Relaxed structures from a DFT study of C on Mg's site in MgO (Fm-3m); C relaxed off the site, like an interstitial beside a vacancy

They can include metastable forms, forms that only their symmetry keeps from distorting, and reference structures, such as a clean host or a free molecule. Many lattices were held, and may come from another functional.

A supercell with the defect (1 C, 31 Mg and 32 O atoms, charge -2, net moment 2 μB), relaxed in r2SCAN:
64
Lattice="0 8.3859 0 -8.3859 0 0 0 0 8.3859" pbc="T T T"
O -6.149 0.014 0.008
Mg -2.03 2.004 0.003
Mg -6.33 2.056 0.015
O -4.189 2.123 0.002
O -8.372 2.236 0.008
O -6.263 4.196 0.002
Mg -6.382 6.356 0.003
Mg -2.026 6.359 0.002
C -0.227 8.159 1.455
Mg -0.037 6.167 2.014
Mg -2.219 8.349 2.013
Mg -6.168 0.012 2.055
Mg -4.179 2.122 2.085
O -2.095 2.099 2.107
Mg -8.374 2.217 2.056
O -6.211 2.175 2.103
Mg -6.264 4.206 2.085
O -4.192 4.194 2.111
Mg -2.123 4.179 2.078
O -0.002 4.191 2.133
O -2.174 6.212 2.105
O -6.287 6.291 2.107
Mg -4.207 6.263 2.077
O -4.194 8.384 2.133
O -7.987 0.397 2.481
Mg -4.183 0.004 4.227
Mg -6.296 2.09 4.199
O -4.174 2.11 4.201
Mg -2.068 2.09 4.2
Mg -8.382 4.203 4.227
O -6.276 4.212 4.201
Mg -4.19 4.196 4.205
O -2.103 4.193 4.197
Mg -6.296 6.318 4.201
O -4.193 6.283 4.197
Mg -2.093 6.294 4.18
O -0.003 6.298 4.16
O -2.088 8.383 4.16
Mg -8.376 0.01 4.297
O -6.219 0.003 4.26
O -8.383 2.166 4.259
O -0.004 8.382 6.216
O -4.193 0.001 6.256
O -6.278 2.107 6.3
Mg -4.187 2.088 6.309
O -2.095 2.093 6.288
Mg -6.298 4.2 6.309
O -4.191 4.195 6.279
Mg -2.086 4.19 6.307
O 0 4.193 6.256
O -6.293 6.291 6.289
Mg -4.196 6.3 6.307
O -2.101 6.285 6.271
Mg -0.005 6.332 6.344
Mg -2.054 8.381 6.344
Mg -6.336 0.007 6.358
Mg -8.379 2.05 6.358
Mg -0.003 4.164 8.336
O -0.008 6.066 8.323
Mg -4.221 8.383 8.335
O -2.32 8.377 8.322
Mg -4.192 4.194 8.376
O -2.124 4.172 8.383
O -4.213 6.262 8.383

A supercell with the defect (1 C, 107 Mg and 108 O atoms, charge -2, net moment 2 μB), relaxed in r2SCAN:
216
Lattice="0 12.5789 0 -12.5789 0 0 0 0 12.5789" pbc="T T T"
O -10.302 0.017 0.007
Mg -10.529 2.049 0.016
Mg -2.012 1.992 0.008
O -4.229 2.117 0.002
O -12.562 2.277 0.007
O -2.113 4.212 0.002
O -10.462 8.349 0.002
O -8.366 10.465 0.002
Mg -10.587 10.567 0.008
Mg -2.014 10.564 0
C -0.227 12.352 1.469
Mg -10.347 0.017 2.043
Mg -12.562 2.231 2.042
Mg -0.039 10.342 1.997
Mg -2.238 12.54 1.997
O -8.334 0.004 2.124
Mg -6.293 0 2.107
Mg -8.362 2.125 2.091
O -6.284 2.109 2.105
Mg -4.195 2.104 2.082
O -2.103 2.107 2.103
O -10.39 2.188 2.098
O -12.575 4.244 2.124
Mg -10.454 4.217 2.091
O -8.356 4.223 2.105
Mg -6.284 4.202 2.096
O -4.2 4.199 2.103
Mg -2.105 4.196 2.085
O -10.47 6.294 2.105
Mg -8.377 6.295 2.096
O -6.289 6.29 2.103
Mg -4.202 6.284 2.093
O -2.109 6.282 2.103
Mg 0 6.286 2.107
O -0.006 8.329 2.115
Mg -10.475 8.384 2.082
O -8.379 8.379 2.103
Mg -6.295 8.377 2.093
O -4.222 8.357 2.101
Mg -2.126 8.359 2.077
O -2.186 10.393 2.1
O -10.472 10.476 2.103
Mg -8.383 10.473 2.085
O -6.297 10.469 2.103
Mg -4.22 10.453 2.077
O -4.25 12.573 2.115
O -12.174 0.404 2.488
Mg -8.368 0.007 4.216
O -6.285 0.002 4.21
Mg -10.483 2.096 4.183
O -8.364 2.112 4.208
Mg -6.283 2.102 4.198
O -4.191 2.099 4.196
Mg -2.074 2.092 4.18
Mg -12.572 4.211 4.216
O -10.467 4.215 4.208
Mg -8.381 4.198 4.199
O -6.282 4.2 4.202
Mg -4.187 4.191 4.195
O -2.103 4.204 4.199
O -12.577 6.294 4.21
Mg -10.477 6.296 4.199
O -8.379 6.297 4.202
Mg -6.287 6.291 4.197
O -4.197 6.288 4.2
Mg -2.099 6.288 4.196
O -10.48 8.388 4.196
Mg -8.387 8.392 4.196
O -6.291 8.382 4.2
Mg -4.194 8.385 4.192
O -2.102 8.374 4.199
Mg -0.001 8.384 4.195
Mg -10.487 10.505 4.18
O -8.375 10.476 4.199
Mg -6.291 10.48 4.196
O -4.205 10.477 4.199
Mg -2.094 10.485 4.163
O -0.002 10.488 4.179
Mg -4.195 12.578 4.195
O -2.091 12.577 4.179
Mg -12.563 0.016 4.313
O -10.405 0.003 4.276
O -12.576 2.174 4.276
Mg -10.454 0.007 6.313
O -8.361 0.002 6.31
Mg -6.286 0.001 6.299
O -4.195 -0.001 6.286
Mg -2.107 0.001 6.295
O 0.001 0.001 6.314
Mg -12.572 2.125 6.313
O -10.469 2.11 6.306
Mg -8.383 2.102 6.298
O -6.281 2.104 6.294
Mg -4.185 2.098 6.293
O -2.102 2.097 6.294
O -12.577 4.218 6.31
Mg -10.477 4.196 6.298
O -8.377 4.202 6.296
Mg -6.285 4.195 6.295
O -4.193 4.196 6.292
Mg -2.094 4.191 6.295
O -10.475 6.298 6.295
Mg -8.384 6.294 6.295
O -6.288 6.291 6.293
Mg -4.191 6.289 6.292
O -2.101 6.29 6.292
Mg 0.001 6.294 6.299
Mg -10.481 8.394 6.293
O -8.383 8.386 6.292
Mg -6.29 8.388 6.292
O -4.196 8.383 6.289
Mg -2.099 8.388 6.288
O -0.001 8.384 6.286
O -10.481 10.478 6.294
Mg -8.388 10.485 6.295
O -6.289 10.478 6.292
Mg -4.191 10.48 6.288
O -2.098 10.481 6.279
Mg 0.001 10.472 6.295
O -10.465 0.002 8.376
Mg -8.392 0.002 8.4
O -6.29 0 8.372
Mg 0.001 0 8.381
O -12.577 2.113 8.376
Mg -10.489 2.09 8.406
O -8.38 2.105 8.389
Mg -6.286 2.097 8.391
O -4.193 2.101 8.383
Mg -2.086 2.086 8.401
Mg -12.578 4.187 8.4
O -10.474 4.199 8.389
Mg -8.387 4.192 8.393
O -6.287 4.197 8.384
Mg -4.187 4.188 8.391
O -2.102 4.193 8.384
Mg -10.482 6.293 8.391
O -8.382 6.292 8.384
Mg -6.289 6.29 8.387
O -4.196 6.288 8.381
Mg -2.097 6.287 8.389
O 0 6.289 8.372
O -10.478 8.386 8.383
Mg -8.391 8.392 8.392
O -6.291 8.383 8.381
Mg -4.191 8.388 8.389
O -2.104 8.381 8.376
Mg -0.001 8.39 8.392
Mg -10.493 10.494 8.402
O -8.386 10.478 8.384
Mg -6.292 10.482 8.389
O -4.198 10.475 8.376
Mg -2.091 10.488 8.394
O -0.003 10.464 8.367
Mg -4.189 12.577 8.392
O -2.115 12.576 8.367
O -0.003 8.336 10.44
O -4.242 12.576 10.44
O -0.006 12.573 10.353
O -8.364 0.001 10.462
Mg -6.298 -0.001 10.459
O -10.477 2.102 10.486
Mg -8.394 2.091 10.493
O -6.29 2.103 10.474
Mg -4.182 2.083 10.495
O -2.097 2.097 10.481
O -12.578 4.215 10.462
Mg -10.488 4.185 10.493
O -8.38 4.199 10.476
Mg -6.288 4.19 10.482
O -4.196 4.192 10.475
Mg -2.088 4.175 10.494
O -10.475 6.289 10.474
Mg -8.388 6.291 10.482
O -6.29 6.289 10.474
Mg -4.192 6.286 10.48
O -2.105 6.28 10.471
Mg -0.001 6.281 10.459
Mg -10.496 8.397 10.495
O -8.387 8.383 10.475
Mg -6.293 8.387 10.48
O -4.201 8.378 10.47
Mg -2.09 8.392 10.491
O -10.481 10.482 10.481
Mg -8.404 10.492 10.495
O -6.298 10.474 10.471
Mg -4.187 10.489 10.491
O -2.109 10.47 10.467
Mg -0.007 10.528 10.53
Mg -2.051 12.571 10.53
Mg -10.551 0.003 10.56
Mg -12.576 2.028 10.559
Mg -0.007 8.305 12.542
O -0.008 10.223 12.509
Mg -4.274 12.572 12.541
O -2.356 12.571 12.509
Mg -8.347 0.003 12.558
O -6.303 -0.001 12.574
O -8.349 2.122 12.576
Mg -6.29 2.113 12.573
Mg -12.576 4.232 12.558
O -10.457 4.229 12.576
Mg -8.387 4.192 12.575
O -6.287 4.206 12.576
Mg -4.184 4.179 12.572
Mg -10.466 6.288 12.573
O -8.372 6.291 12.576
Mg -6.29 6.289 12.573
O -4.208 6.281 12.574
Mg -2.115 6.278 12.57
O -0.001 6.276 12.574
O -2.126 8.336 12.571
Mg -8.399 8.395 12.572
O -6.297 8.371 12.574
Mg -4.189 8.389 12.569
Mg -6.301 10.464 12.57
O -4.242 10.452 12.571

A supercell with the defect (1 C, 31 Mg and 32 O atoms, charge -2, net moment 2 μB), relaxed in HSE06 with r2SCAN's correction to the forces for the k-mesh:
64
Lattice="0 8.3936 0 -8.3936 0 0 0 0 8.3936" pbc="T T T"
O -6.154 0.012 0.006
Mg -2.032 2.007 0.003
Mg -6.337 2.056 0.014
O -4.194 2.125 0
O -8.381 2.239 0.006
O -6.269 4.2 0.001
Mg -6.387 6.361 0.003
Mg -2.03 6.364 0.003
C -0.231 8.163 1.492
Mg -0.039 6.165 2.017
Mg -2.228 8.355 2.016
Mg -6.166 0.009 2.053
Mg -4.184 2.125 2.086
O -2.098 2.103 2.109
Mg -8.384 2.227 2.053
O -6.214 2.179 2.103
Mg -6.269 4.209 2.086
O -4.196 4.197 2.114
Mg -2.128 4.183 2.079
O -0.002 4.195 2.136
O -2.179 6.214 2.106
O -6.291 6.295 2.109
Mg -4.21 6.265 2.079
O -4.198 8.392 2.136
O -7.984 0.409 2.477
Mg -4.187 0.004 4.232
Mg -6.302 2.091 4.201
O -4.178 2.112 4.205
Mg -2.07 2.092 4.204
Mg -8.39 4.206 4.232
O -6.282 4.215 4.205
Mg -4.194 4.2 4.21
O -2.105 4.197 4.201
Mg -6.302 6.324 4.204
O -4.197 6.288 4.201
Mg -2.094 6.299 4.184
O -0.002 6.303 4.164
O -2.091 8.391 4.164
Mg -8.384 0.009 4.296
O -6.224 0.002 4.263
O -8.392 2.169 4.262
O -0.003 8.39 6.217
O -4.196 0 6.261
O -6.285 2.109 6.305
Mg -4.191 2.091 6.314
O -2.097 2.095 6.294
Mg -6.303 4.203 6.314
O -4.195 4.199 6.284
Mg -2.089 4.194 6.313
O 0 4.198 6.261
O -6.299 6.296 6.294
Mg -4.2 6.305 6.313
O -2.103 6.291 6.277
Mg -6.343 0.006 6.362
Mg -8.387 2.051 6.362
Mg -0.005 6.34 6.352
Mg -2.054 8.389 6.352
Mg -0.003 4.169 8.339
O -0.009 6.073 8.332
Mg -4.224 8.39 8.338
O -2.32 8.385 8.332
Mg -4.196 4.197 8.382
O -2.127 4.176 8.39
O -4.217 6.267 8.39

A supercell with the defect (1 C, 31 Mg and 32 O atoms, charge -2, net moment 2 μB), relaxed in PBEsol with r2SCAN's correction to the forces for the k-mesh:
64
Lattice="0 8.4158 0 -8.4158 0 0 0 0 8.4158" pbc="T T T"
O -6.171 0.013 0.005
Mg -2.036 2.011 0.005
Mg -6.355 2.061 0.013
O -4.205 2.13 0.002
O -8.403 2.244 0.005
O -6.286 4.211 0.002
Mg -6.405 6.38 0.005
Mg -2.034 6.382 0.004
C -0.219 8.196 1.461
Mg -0.036 6.192 2.023
Mg -2.224 8.38 2.023
Mg -6.188 0.007 2.057
Mg -4.196 2.129 2.092
O -2.103 2.108 2.116
Mg -8.409 2.228 2.057
O -6.236 2.179 2.108
Mg -6.287 4.219 2.092
O -4.208 4.208 2.119
Mg -2.132 4.195 2.086
O -0.002 4.208 2.141
O -2.18 6.236 2.113
O -6.308 6.312 2.116
Mg -4.22 6.284 2.085
O -4.208 8.414 2.141
O -8.015 0.4 2.492
Mg -4.198 0.003 4.242
Mg -6.32 2.096 4.211
O -4.191 2.116 4.215
Mg -2.076 2.098 4.215
Mg -8.412 4.217 4.242
O -6.299 4.225 4.215
Mg -4.205 4.21 4.22
O -2.111 4.208 4.212
Mg -6.318 6.34 4.215
O -4.208 6.305 4.212
Mg -2.1 6.316 4.196
O -0.002 6.32 4.176
O -2.096 8.413 4.176
Mg -8.409 0.007 4.314
O -6.243 0.001 4.272
O -8.414 2.172 4.272
O -0.004 8.412 6.241
O -4.207 0 6.278
O -6.301 2.114 6.321
Mg -4.202 2.096 6.331
O -2.103 2.1 6.311
Mg -6.32 4.214 6.331
O -4.206 4.209 6.302
Mg -2.094 4.205 6.33
O 0 4.209 6.278
O -6.315 6.313 6.311
Mg -4.211 6.322 6.33
O -2.109 6.307 6.293
Mg -6.359 0.006 6.379
Mg -8.41 2.057 6.379
Mg -0.005 6.355 6.368
Mg -2.06 8.411 6.368
Mg -4.207 4.209 8.406
O -2.132 4.188 8.414
Mg -0.003 4.181 8.364
O -0.009 6.092 8.354
O -4.228 6.284 8.414
Mg -4.234 8.412 8.364
O -2.323 8.406 8.354
